Crystal record: NaTiAsCl (R3m)

The starting structure is that of NaVS2 (R3m), with S replaced by equal parts of As and Cl and V replaced by Ti in one ordered arrangement.

GPAW relaxed the cell in LDA, with GPAW's LDA PAW data sets, plane waves to 550 eV, Gaussian smearing of 0.1 eV. A copy was also relaxed with the machine-learned potential PET-MAD-S 1.6.

Computing times, on virtual CPUs of a shared server
Method | k-points | One run
LDA (GPAW) | 11×11×11 | 4.2 min on 2 CPUs
PET-MAD-S 1.6 | n/a | under 1 s on 1 CPU
One run is the wall time to compute the 4-atom cell from scratch, at fixed geometry with those k-points, plus any analysis of its bands, orbitals and charges, which differs between methods.

The density of states is a broadened average over interpolated bands, and can be 20% or more from the value at the Fermi level itself. The Fermi velocity is from interpolated bands, which at times puts it 10 to 20% too low.

data_NaTiAsCl
_symmetry_space_group_name_H-M 'R3m'
_symmetry_Int_Tables_number 160
_cell_length_a 3.493
_cell_length_b 3.493
_cell_length_c 21.394
_cell_angle_alpha 90
_cell_angle_beta 90
_cell_angle_gamma 120
loop_
_atom_site_label
_atom_site_fract_x
_atom_site_fract_y
_atom_site_fract_z
Na1 0 0 0.1635
Cl1 0 0 0.593
Ti1 0 0 0.0005
As1 0 0 0.4031

Property | Method and value
Formation energy (eV/atom) | LDA gives −1.003, PET-MAD-S 1.6 gives −1.100
Volume per atom (Å³) | LDA gives 18.84, PET-MAD-S 1.6 gives 20.66
Bulk modulus (GPa) | PET-MAD-S 1.6 gives 40
Density of states at E_F (states/eV per atom) | LDA gives 0.68
Highest phonon at Γ (cm⁻¹) | PET-MAD-S 1.6 gives 255
Mean Fermi velocity (10⁵ m/s) | LDA gives 2.7

It has no band gap in LDA, and the states at the Fermi level are mainly Ti d.

At 0 K, LDA in the program VASP finds no imaginary vibration at the zone centre.